Sr2CaFeO4 (Pmmm)

The starting structure is that of SrFeO2 (P4/mmm), with 1/2 of the Fe replaced by Ca in one ordered arrangement.

The geometry is from PBEsol (VASP, 520 eV cutoff) under symmetry constraints. Single-point runs followed with r2SCAN (VASP). Values from the machine-learned potential SevenNet-0 follow a separate relaxation.

Computing times, on virtual CPUs of a shared server
Method | k-points | One run
PBEsol (VASP) | 11×9×5 | 3 min on 6 CPUs
r2SCAN (VASP) | 11×9×5 | 31 min on 6 CPUs
SevenNet-0 | n/a | under 1 s on 1 CPU
One run is the wall time to compute the 8-atom cell from scratch, at fixed geometry with those k-points, plus any analysis of its bands, orbitals and charges, which differs between methods.

A machine-learned potential finds that this structure, once disturbed, distorts and gains at least 157 meV per atom. The density of states is a broadened average over interpolated bands, and can be 20% or more from the value at the Fermi level itself. PBEsol often misses the gap of magnetic compounds like this one. Bulk Sr2CaFeO4 was computed with parallel spins. At its relaxed geometry under PBEsol, one antiparallel start ends about 190 meV per magnetic atom higher, and no other order was tried.

The crystal is orthorhombic, Pmmm (No. 47), with a = 3.414 Å, b = 4.252 Å, c = 8.170 Å. Its sites are O 1e (0, 1/2, 0), 2q (0, 0, 0.276), 1g (0, 1/2, 1/2); Ca 1a (0, 0, 0); Fe 1c (0, 0, 1/2); Sr 2t (1/2, 1/2, 0.273).

Method | Formation energy (eV/atom) | Spin moment per atom (μB) | Volume per atom (Å³) | Density of states at E_F (states/eV per atom)
PBEsol | −2.272 | 0.42 | 14.83 | 0.25
SevenNet-0 | n/a | n/a | 15.80 | n/a
r2SCAN | n/a | 0.49 | n/a | 0.16

It has no band gap in PBEsol.

At 0 K, SevenNet-0 finds it unstable, with imaginary vibration at the zone centre (down to 196i cm⁻¹).